Relaxed structures: Cd4Pd2GaAl

Biaxial strain was applied to Cd4Pd2GaAl in the (0001) plane. Positive strain is tensile. The atoms and the rest of the lattice relaxed, so that the only stress is the imposed one.

Cd4Pd2GaAl (P-6m2), relaxed in r2SCAN-L (VASP):
{"group": "P-6m2", "cell": {"a": 4.428, "c": 8.852}, "sites": [["Al", "1b", 0, 0, 0.5], ["Cd", "2h", "1/3", "2/3", 0.173], ["Cd", "2i", "2/3", "1/3", 0.3295], ["Ga", "1a", 0, 0, 0], ["Pd", "1d", "1/3", "2/3", 0.5], ["Pd", "1e", "2/3", "1/3", 0]]}

Cd4Pd2GaAl (P-6m2), -2.4% biaxial strain in the (0001) plane, relaxed in r2SCAN (VASP):
{"group": "P-6m2", "cell": {"a": 4.295, "c": 8.979}, "sites": [["Al", "1b", 0, 0, 0.5], ["Cd", "2h", "1/3", "2/3", 0.1732], ["Cd", "2i", "2/3", "1/3", 0.3291], ["Ga", "1a", 0, 0, 0], ["Pd", "1d", "1/3", "2/3", 0.5], ["Pd", "1e", "2/3", "1/3", 0]]}

Cd4Pd2GaAl (P-6m2), -2.4% biaxial strain in the (0001) plane, relaxed in PBEsol (VASP):
{"group": "P-6m2", "cell": {"a": 4.275, "c": 8.866}, "sites": [["Al", "1b", 0, 0, 0.5], ["Cd", "2h", "1/3", "2/3", 0.1735], ["Cd", "2i", "2/3", "1/3", 0.3282], ["Ga", "1a", 0, 0, 0], ["Pd", "1d", "1/3", "2/3", 0.5], ["Pd", "1e", "2/3", "1/3", 0]]}

Cd4Pd2GaAl (P-6m2), -2.4% biaxial strain in the (0001) plane, relaxed in r2SCAN-L (VASP):
{"group": "P-6m2", "cell": {"a": 4.322, "c": 9.026}, "sites": [["Al", "1b", 0, 0, 0.5], ["Cd", "2h", "1/3", "2/3", 0.1732], ["Cd", "2i", "2/3", "1/3", 0.3294], ["Ga", "1a", 0, 0, 0], ["Pd", "1d", "1/3", "2/3", 0.5], ["Pd", "1e", "2/3", "1/3", 0]]}

Cd4Pd2GaAl (P-6m2), -1.2% biaxial strain in the (0001) plane, relaxed in r2SCAN (VASP):
{"group": "P-6m2", "cell": {"a": 4.348, "c": 8.899}, "sites": [["Al", "1b", 0, 0, 0.5], ["Cd", "2h", "1/3", "2/3", 0.1733], ["Cd", "2i", "2/3", "1/3", 0.3291], ["Ga", "1a", 0, 0, 0], ["Pd", "1d", "1/3", "2/3", 0.5], ["Pd", "1e", "2/3", "1/3", 0]]}

Cd4Pd2GaAl (P-6m2), -1.2% biaxial strain in the (0001) plane, relaxed in PBEsol (VASP):
{"group": "P-6m2", "cell": {"a": 4.328, "c": 8.787}, "sites": [["Al", "1b", 0, 0, 0.5], ["Cd", "2h", "1/3", "2/3", 0.1734], ["Cd", "2i", "2/3", "1/3", 0.3283], ["Ga", "1a", 0, 0, 0], ["Pd", "1d", "1/3", "2/3", 0.5], ["Pd", "1e", "2/3", "1/3", 0]]}

Cd4Pd2GaAl (P-6m2), -1.2% biaxial strain in the (0001) plane, relaxed in r2SCAN-L (VASP):
{"group": "P-6m2", "cell": {"a": 4.375, "c": 8.939}, "sites": [["Al", "1b", 0, 0, 0.5], ["Cd", "2h", "1/3", "2/3", 0.1731], ["Cd", "2i", "2/3", "1/3", 0.3294], ["Ga", "1a", 0, 0, 0], ["Pd", "1d", "1/3", "2/3", 0.5], ["Pd", "1e", "2/3", "1/3", 0]]}

Cd4Pd2GaAl (P-6m2), +1.2% biaxial strain in the (0001) plane, relaxed in r2SCAN (VASP):
{"group": "P-6m2", "cell": {"a": 4.454, "c": 8.731}, "sites": [["Al", "1b", 0, 0, 0.5], ["Cd", "2h", "1/3", "2/3", 0.1729], ["Cd", "2i", "2/3", "1/3", 0.3295], ["Ga", "1a", 0, 0, 0], ["Pd", "1d", "1/3", "2/3", 0.5], ["Pd", "1e", "2/3", "1/3", 0]]}

Cd4Pd2GaAl (P-6m2), +1.2% biaxial strain in the (0001) plane, relaxed in PBEsol (VASP):
{"group": "P-6m2", "cell": {"a": 4.433, "c": 8.625}, "sites": [["Al", "1b", 0, 0, 0.5], ["Cd", "2h", "1/3", "2/3", 0.1729], ["Cd", "2i", "2/3", "1/3", 0.3289], ["Ga", "1a", 0, 0, 0], ["Pd", "1d", "1/3", "2/3", 0.5], ["Pd", "1e", "2/3", "1/3", 0]]}

Cd4Pd2GaAl (P-6m2), +1.2% biaxial strain in the (0001) plane, relaxed in r2SCAN-L (VASP):
{"group": "P-6m2", "cell": {"a": 4.481, "c": 8.777}, "sites": [["Al", "1b", 0, 0, 0.5], ["Cd", "2h", "1/3", "2/3", 0.1729], ["Cd", "2i", "2/3", "1/3", 0.3294], ["Ga", "1a", 0, 0, 0], ["Pd", "1d", "1/3", "2/3", 0.5], ["Pd", "1e", "2/3", "1/3", 0]]}

Cd4Pd2GaAl (P-6m2), +2.4% biaxial strain in the (0001) plane, relaxed in r2SCAN (VASP):
{"group": "P-6m2", "cell": {"a": 4.506, "c": 8.666}, "sites": [["Al", "1b", 0, 0, 0.5], ["Cd", "2h", "1/3", "2/3", 0.173], ["Cd", "2i", "2/3", "1/3", 0.3296], ["Ga", "1a", 0, 0, 0], ["Pd", "1d", "1/3", "2/3", 0.5], ["Pd", "1e", "2/3", "1/3", 0]]}

Cd4Pd2GaAl (P-6m2), +2.4% biaxial strain in the (0001) plane, relaxed in PBEsol (VASP):
{"group": "P-6m2", "cell": {"a": 4.486, "c": 8.558}, "sites": [["Al", "1b", 0, 0, 0.5], ["Cd", "2h", "1/3", "2/3", 0.1728], ["Cd", "2i", "2/3", "1/3", 0.3291], ["Ga", "1a", 0, 0, 0], ["Pd", "1d", "1/3", "2/3", 0.5], ["Pd", "1e", "2/3", "1/3", 0]]}

Cd4Pd2GaAl (P-6m2), +2.4% biaxial strain in the (0001) plane, relaxed in r2SCAN-L (VASP):
{"group": "P-6m2", "cell": {"a": 4.534, "c": 8.712}, "sites": [["Al", "1b", 0, 0, 0.5], ["Cd", "2h", "1/3", "2/3", 0.1729], ["Cd", "2i", "2/3", "1/3", 0.3295], ["Ga", "1a", 0, 0, 0], ["Pd", "1d", "1/3", "2/3", 0.5], ["Pd", "1e", "2/3", "1/3", 0]]}

Cd4Pd2GaAl (P-6m2), +2.4% biaxial strain in the (0001) plane, other dimensions held, relaxed in r2SCAN (VASP):
{"group": "P-6m2", "cell": {"a": 4.506, "c": 8.812}, "sites": [["Al", "1b", 0, 0, 0.5], ["Cd", "2h", "1/3", "2/3", 0.1731], ["Cd", "2i", "2/3", "1/3", 0.3297], ["Ga", "1a", 0, 0, 0], ["Pd", "1d", "1/3", "2/3", 0.5], ["Pd", "1e", "2/3", "1/3", 0]]}

Cd4Pd2GaAl (P-6m2), +2.4% biaxial strain in the (0001) plane, other dimensions held, relaxed in PBEsol (VASP):
{"group": "P-6m2", "cell": {"a": 4.486, "c": 8.693}, "sites": [["Al", "1b", 0, 0, 0.5], ["Cd", "2h", "1/3", "2/3", 0.1731], ["Cd", "2i", "2/3", "1/3", 0.329], ["Ga", "1a", 0, 0, 0], ["Pd", "1d", "1/3", "2/3", 0.5], ["Pd", "1e", "2/3", "1/3", 0]]}

Cd4Pd2GaAl (P-6m2), +2.4% biaxial strain in the (0001) plane, other dimensions held, relaxed in r2SCAN-L (VASP):
{"group": "P-6m2", "cell": {"a": 4.534, "c": 8.852}, "sites": [["Al", "1b", 0, 0, 0.5], ["Cd", "2h", "1/3", "2/3", 0.1732], ["Cd", "2i", "2/3", "1/3", 0.3297], ["Ga", "1a", 0, 0, 0], ["Pd", "1d", "1/3", "2/3", 0.5], ["Pd", "1e", "2/3", "1/3", 0]]}
